Crystal record: NaBaCo2F7 (Imma)

The starting structure is that of NaSrMg2F7 (Imma), with Mg replaced by Co, and Sr replaced by Ba.

Method
VASP relaxed the atoms and the lattice in PBE+U, with PBE PAW potentials (F, Na_pv, Co, Ba_sv_GW), a 520 eV cutoff, Gaussian smearing of 0.05 eV, U = 3.32 eV on Co d and 4×4×4 k-points along the computed cell's own vectors. r2SCAN was run once at that geometry, with no U, from the same starting spins. The spins are collinear and spin–orbit coupling is left out, so no moment has an orbital part. An atom's moment is the part within a sphere round it, so the atoms' moments needn't add up to the cell's. In a test, such moments on V to Ni lay typically 0.2 to 0.4 μB from measured ordered moments. In a test, a search of spin orders like the one below ended with antiparallel spins for three in four known antiferromagnets, and with parallel ones for seven in eight ferromagnets.

Computing times, on virtual CPUs of a shared server
Method | k-points | Work | Runs | Total CPU time
PBE+U (VASP) | 4×4×4 | 1 cell of 22 atoms, relaxed | 6 | 36 h
r2SCAN (VASP) | 4×4×4 | 1 cell of 22 atoms, fixed geometry | 1 | 3 h
A total includes any relaxation, mostly from another method's geometry, and further runs for band edges, spin states, other properties or references, whose cells and meshes can differ.

The PBE+U formation energy is against the pure elements, each relaxed by the same method but with no U on Co. It includes the fitted corrections of Wang et al. (2021) that the Materials Project uses: −0.462 eV for each F and −1.638 eV for each Co. In a test on known compounds, such values lay typically 0.05 eV per atom from measured enthalpies, and over 0.18 in one case of ten. It doesn't show whether the crystal is stable against other compounds.

Results
Net spin moment of the 22-atom cell: PBE+U gives 0.00 μB, r2SCAN gives 0.05 μB
Formation energy: PBE+U gives −2.968 eV/atom
Volume: PBE+U gives 14.70 Å³ per atom

In PBE+U the state given has antiparallel spins that cancel, and a gap at the computed k-points. Its spins started with sizes of 4 μB on Co. The crystal was first relaxed from a start with parallel spins, and two other patterns of signs were then tried at that geometry. The lower lay 79 meV per atom of Co below the first state, so it was relaxed in its turn and is the one given. The first had parallel spins, with a net moment of 12.00 μB for this cell. An order that wasn't tried may lie lower. The relaxation kept the symmetry of the atoms and their starting spins. Any distortions of under 0.02 Å were then averaged out.

Structure
The crystal is orthorhombic, Imma (No. 74), with a = 7.619 Å, b = 7.852 Å, c = 10.813 Å. These and the sites are of the conventional cell, and the computed one has 22 atoms.

Element | Site | Position | Spin moment in PBE+U (μB) | Spin moment in r2SCAN (μB)
F | 4e | 0, 3/4, 0.1463 | 0.00 | 0.00
F | 4e | 0, 1/4, 0.1710 | 0.04 | −0.06
F | 4e | 0, 1/4, 0.5642 | −0.05 | 0.10
F | 16j | 0.3007, 0.0550, 0.1262 | 0.00 | −0.01
Na | 4d | 1/4, 1/4, 3/4 | 0.00 | 0.00
Co | 4c | 1/4, 1/4, 1/4 | 2.79 | −2.73
Co | 4b | 0, 0, 1/2 | −2.79 | 2.75
Ba | 4a | 0, 0, 0 | 0.00 | 0.00